Computed properties of Ti3V3C4 (P3m1)

The starting structure is that of Ti3C2 (P6_3/mmc), with 1/2 of the Ti replaced by V in one ordered arrangement.

Method
We optimised the atoms and lattice with plane-wave LDA in our DFT code, keeping the symmetry. For comparison we relaxed it with the machine-learned potential MACE-MPA-0 and r2SCAN (our DFT code).

Computing times, on virtual CPUs of a shared Intel Xeon (Granite Rapids) server
Method | k-points | One run
LDA (our DFT code) | 13×13×3 | 3.3 min on 2 CPUs
r2SCAN (our DFT code) | 13×13×3 | 1.8 min on 4 CPUs
MACE-MPA-0 | n/a | under 1 s on 1 CPU
One run is the wall time to compute the 10-atom cell from scratch, at fixed geometry with those k-points, plus any analysis of its bands, orbitals and charges, which differs between methods.

A machine-learned potential finds that this structure, once disturbed, distorts and gains at least 95 meV per atom. The density of states is a broadened average over interpolated bands, and can be 20% or more from the value at the Fermi level itself. The formation energy's elemental references include diamond-cubic C. The spins were started parallel, and another order may lie lower.

Structure
data_Ti3V3C4
_symmetry_space_group_name_H-M 'P3m1'
_symmetry_Int_Tables_number 156
_cell_length_a 2.962
_cell_length_b 2.962
_cell_length_c 14.218
_cell_angle_alpha 90
_cell_angle_beta 90
_cell_angle_gamma 120
loop_
_atom_site_label
_atom_site_fract_x
_atom_site_fract_y
_atom_site_fract_z
C1 0.6667 0.3333 0.9138
C2 0.3333 0.6667 0.4074
C3 0.6667 0.3333 0.5888
C4 0.3333 0.6667 0.082
Ti1 0.6667 0.3333 0.1596
Ti2 0.3333 0.6667 0.6651
Ti3 0 0 0.4988
V1 0.3333 0.6667 0.8465
V2 0.6667 0.3333 0.3384
V3 0 0 0.9995

Properties
Property | Method and value
Formation energy (eV/atom) | LDA gives −0.575, MACE-MPA-0 gives −0.508
Spin moment per atom (μB) | LDA gives 0.14, r2SCAN gives 0.23
Volume per atom (Å³) | LDA gives 10.80, MACE-MPA-0 gives 11.63
Density of states at E_F (states/eV per atom) | LDA gives 0.68, r2SCAN gives 0.40

It has no band gap in LDA, and the states at the Fermi level are mainly V d and Ti d. In VASP, LDA converged to another spin state.

Stability
At 0 K, MACE-MPA-0 finds it unstable, with imaginary vibration at the zone centre (down to 82i cm⁻¹).